K2CdSnCl6 (R3)

This crystal was modelled from K2CdSnBr6 (R3) by replacing Br by Cl.

We optimised the atoms and lattice with plane-wave r2SCAN in VASP, keeping the symmetry. We then ran G0W0@r2SCAN (VASP) on the result. For comparison we relaxed it with PBEsol (GPAW).

Computing times, on virtual CPUs of a shared Intel Xeon server
Method | k-points | One run
r2SCAN (VASP) | 4×4×4 | not given
PBEsol (GPAW) | 4×4×4 | 2 min on 2 CPUs
r2SCAN+D3(BJ) (GPAW) | 4×4×4 | 8.2 min on 2 CPUs
DD-RSH-CAM (VASP) | 2×2×2 | not given
HSE06 (VASP) | 2×2×2 | not given
G0W0@r2SCAN (VASP) | 2×2×2 | not given
evGW0@r2SCAN (VASP) | 2×2×2 | not given
One run is the wall time to compute the 10-atom cell from scratch, at fixed geometry with those k-points, plus any analysis of its bands, orbitals and charges, which differs between methods. One run of DD-RSH-CAM (VASP) leaves out the run for its permittivity. Semilocal runs correct the energies, forces and stresses of HSE06 (VASP) for a coarse k-mesh, and a single run's time leaves them out.

The G0W0@r2SCAN gap is rough, as its basis and k-mesh aren't fully converged.

The crystal is trigonal, R3 (No. 146, hexagonal axes), with a = 7.470 Å, c = 18.374 Å. Its sites are K 3a (0, 0, 0.9952), 3a (0, 0, 0.4947); Cl 9b (0.3376, 0.0796, 0.1267), 9b (0.2670, 0.3545, 0.2975); Cd 3a (0, 0, 0.7187); Sn 3a (0, 0, 0.2195).

Property | Method and value
Band gap (eV) | r2SCAN gives 2.65, G0W0@r2SCAN gives 4.13, PBEsol gives 2.12
Formation energy (eV/atom) | r2SCAN gives −1.630, PBEsol gives −1.470
Volume per atom (Å³) | r2SCAN gives 29.60, PBEsol gives 28.75
Bulk modulus (GPa) | r2SCAN gives 28, PBEsol gives 28
Harmonic-mean electron mass (m_e) | r2SCAN gives 0.466, PBEsol gives 0.455
Harmonic-mean hole mass (m_e) | r2SCAN gives 0.95, PBEsol gives 0.84

In r2SCAN the gap is indirect; the valence edge is mainly Cl p and Sn s; the conduction edge is mainly Cd s and Sn p. The self-consistent evGW0@r2SCAN in the program VASP gives a band gap of 4.30 eV. HLE16 in the program VASP disagrees on the harmonic-mean hole mass, giving 1.44 m_e.

At 0 K, PBEsol finds no imaginary vibration at the zone centre.